Relaxed structures: AgInC4N4

Hydrostatic pressure was applied to AgInC4N4. The atoms and the lattice relaxed at each pressure.

AgInC4N4 (P-43m), relaxed in PBEsol (VASP):
{"group": "P-43m", "cell": {"a": 6.331}, "sites": [["Ag", "1a", 0, 0, 0], ["C", "4e", 0.305, 0.305, 0.305], ["In", "1b", 0.5, 0.5, 0.5], ["N", "4e", 0.1988, 0.1988, 0.1988]]}

AgInC4N4 (P-43m), relaxed in LDA (our DFT code):
{"group": "P-43m", "cell": {"a": 6.239}, "sites": [["Ag", "1a", 0, 0, 0], ["C", "4e", 0.3042, 0.3042, 0.3042], ["In", "1b", 0.5, 0.5, 0.5], ["N", "4e", 0.1974, 0.1974, 0.1974]]}

AgInC4N4 (P-43m), at 1.5 GPa, relaxed in r2SCAN (our DFT code):
{"group": "P-43m", "cell": {"a": 6.307}, "sites": [["Ag", "1a", 0, 0, 0], ["C", "4e", 0.3052, 0.3052, 0.3052], ["In", "1b", 0.5, 0.5, 0.5], ["N", "4e", 0.1998, 0.1998, 0.1998]]}

AgInC4N4 (P-43m), at 1.5 GPa, relaxed in PBEsol (VASP):
{"group": "P-43m", "cell": {"a": 6.246}, "sites": [["Ag", "1a", 0, 0, 0], ["C", "4e", 0.3046, 0.3046, 0.3046], ["In", "1b", 0.5, 0.5, 0.5], ["N", "4e", 0.1972, 0.1972, 0.1972]]}

AgInC4N4 (P-43m), at 1.5 GPa, relaxed in LDA (our DFT code):
{"group": "P-43m", "cell": {"a": 6.168}, "sites": [["Ag", "1a", 0, 0, 0], ["C", "4e", 0.304, 0.304, 0.304], ["In", "1b", 0.5, 0.5, 0.5], ["N", "4e", 0.1962, 0.1962, 0.1962]]}

AgInC4N4 (P-43m), at 3 GPa, relaxed in r2SCAN (our DFT code):
{"group": "P-43m", "cell": {"a": 6.232}, "sites": [["Ag", "1a", 0, 0, 0], ["C", "4e", 0.3048, 0.3048, 0.3048], ["In", "1b", 0.5, 0.5, 0.5], ["N", "4e", 0.1984, 0.1984, 0.1984]]}

AgInC4N4 (P-43m), at 3 GPa, relaxed in PBEsol (VASP):
{"group": "P-43m", "cell": {"a": 6.179}, "sites": [["Ag", "1a", 0, 0, 0], ["C", "4e", 0.3044, 0.3044, 0.3044], ["In", "1b", 0.5, 0.5, 0.5], ["N", "4e", 0.196, 0.196, 0.196]]}

AgInC4N4 (P-43m), at 3 GPa, relaxed in LDA (our DFT code):
{"group": "P-43m", "cell": {"a": 6.109}, "sites": [["Ag", "1a", 0, 0, 0], ["C", "4e", 0.3039, 0.3039, 0.3039], ["In", "1b", 0.5, 0.5, 0.5], ["N", "4e", 0.1952, 0.1952, 0.1952]]}

AgInC4N4 (P-43m), at 6 GPa, relaxed in r2SCAN (our DFT code):
{"group": "P-43m", "cell": {"a": 6.117}, "sites": [["Ag", "1a", 0, 0, 0], ["C", "4e", 0.3044, 0.3044, 0.3044], ["In", "1b", 0.5, 0.5, 0.5], ["N", "4e", 0.1964, 0.1964, 0.1964]]}

AgInC4N4 (P-43m), at 6 GPa, relaxed in PBEsol (VASP):
{"group": "P-43m", "cell": {"a": 6.072}, "sites": [["Ag", "1a", 0, 0, 0], ["C", "4e", 0.3043, 0.3043, 0.3043], ["In", "1b", 0.5, 0.5, 0.5], ["N", "4e", 0.1944, 0.1944, 0.1944]]}

AgInC4N4 (P-43m), at 6 GPa, relaxed in LDA (our DFT code):
{"group": "P-43m", "cell": {"a": 6.014}, "sites": [["Ag", "1a", 0, 0, 0], ["C", "4e", 0.3039, 0.3039, 0.3039], ["In", "1b", 0.5, 0.5, 0.5], ["N", "4e", 0.194, 0.194, 0.194]]}
